BaCu2O3 (Cmmm)

The starting structure is a calculated one, made by putting other elements into a structure from the Materials Project or the Crystallography Open Database and relaxing it with the learned potential PET-OMat.

Method
We optimised the atoms and lattice with plane-wave r2SCAN in VASP, keeping the symmetry. We then ran the hybrid HSE06 (VASP) on the result. For comparison we relaxed it with PBEsol (GPAW) and the machine-learned potential SevenNet-0.

Computing times, on virtual CPUs of a shared Intel Xeon server
Method | k-points | One run
r2SCAN (VASP) | 10×10×10 | not given
PBEsol (GPAW) | 10×10×10 | 5.7 min on 8 CPUs
HSE06 (VASP) | 8×8×8 | not given
SevenNet-0 | n/a | under 1 s on 1 CPU
PBEsol+DMFT (w2dynamics) | 10×10×10 | not given
One run is the wall time to compute the 6-atom cell from scratch, at fixed geometry with those k-points, plus any analysis of its bands, orbitals and charges, which differs between methods. HSE06 (VASP) takes its exact exchange from every second k-point along each axis. DMFT's k-points and times are for primitive cells, which can have fewer atoms, and one run covers its bands and all the iterations of its loop.

HSE06 tends to make a metal's bands too wide and its moments too large, so a GGA is often nearer to measurement. The density of states is a broadened average over interpolated bands, and can be 20% or more from the value at the Fermi level itself. The k-mesh alone can make changes of about 3% in the density of states, so its trend here is hardly resolved.

Structure
Orthorhombic, Cmmm (No. 65), with a = 3.981 Å, b = 11.587 Å, c = 3.888 Å
O 2c (0, 1/2, 1/2), 4j (0, 0.1742, 1/2)
Cu 4j (0, 0.3363, 1/2)
Ba 2a (0, 0, 0)

Stability
At 0 K, SevenNet-0 finds no imaginary vibration in a supercell of 48 atoms.

Properties
Property | r2SCAN | HSE06 | PBEsol | SevenNet-0
Formation energy (eV/atom) | −1.491 | n/a | −1.286 | −1.320
Volume per atom (Å³) | 14.94 | n/a | 14.83 | 15.45
Bulk modulus (GPa) | n/a | n/a | n/a | 91
Density of states at E_F (states/eV per atom) | 0.29 | 0.18 | 0.30 | n/a

It has no band gap in r2SCAN, and the states at the Fermi level are mainly Cu d and O p. It has none in HSE06 either. Dynamical mean-field theory (PBEsol+DMFT in w2dynamics; U = 9.4 eV and J = 0.98 eV on Cu d; a static U of 8 eV on O p) describes the paramagnet at 600 K. Such results depend on U and J, and a gap is typically 0.6 eV off. The paramagnet is an insulator, whose states are 49% Cu d just below the gap and 76% just above. It has a gap of about 1.1 eV and unscreened d moments of up to 0.8 μB.